Relaxed structures: KNiF3

In KNiF3, one K atom in 6 was replaced by Sr, Ba or Tl. All runs used one cell of 30 atoms, in which the atoms and the lattice relaxed.

Sr substituting for K in KNiF3 (Pm-3m), 1 in 6, spin-polarized, relaxed in PBEsol (VASP):
{"group": "I4/mmm", "cell": {"a": 5.669, "c": 23.919}, "sites": [["F", "4c", 0, 0.5, 0], ["F", "8f", 0.25, 0.25, 0.25], ["F", "8g", 0, 0.5, 0.1659], ["F", "16m", 0.2392, 0.2392, 0.0778], ["K", "2b", 0, 0, 0.5], ["K", "4e", 0, 0, 0.169], ["K", "4e", 0, 0, 0.3317], ["Ni", "4d", 0, 0.5, 0.25], ["Ni", "8g", 0, 0.5, 0.0834], ["Sr", "2a", 0, 0, 0]]}

Ba substituting for K in KNiF3 (Pm-3m), 1 in 6, spin-polarized, relaxed in PBEsol (VASP):
{"group": "I4/mmm", "cell": {"a": 5.686, "c": 24.059}, "sites": [["Ba", "2a", 0, 0, 0], ["F", "4c", 0, 0.5, 0], ["F", "8f", 0.25, 0.25, 0.25], ["F", "8g", 0, 0.5, 0.1668], ["F", "16m", 0.2451, 0.2451, 0.0807], ["K", "2b", 0, 0, 0.5], ["K", "4e", 0, 0, 0.1702], ["K", "4e", 0, 0, 0.3316], ["Ni", "4d", 0, 0.5, 0.25], ["Ni", "8g", 0, 0.5, 0.0846]]}

Tl substituting for K in KNiF3 (Pm-3m), 1 in 6, spin-polarized, relaxed in PBEsol (VASP):
{"group": "I4/mmm", "cell": {"a": 5.64, "c": 23.931}, "sites": [["F", "4c", 0, 0.5, 0], ["F", "8f", 0.25, 0.25, 0.25], ["F", "8g", 0, 0.5, 0.1671], ["F", "16m", 0.2465, 0.2465, 0.4148], ["K", "2b", 0, 0, 0.5], ["K", "4e", 0, 0, 0.167], ["K", "4e", 0, 0, 0.3324], ["Ni", "4d", 0, 0.5, 0.25], ["Ni", "8g", 0, 0.5, 0.084], ["Tl", "2a", 0, 0, 0]]}
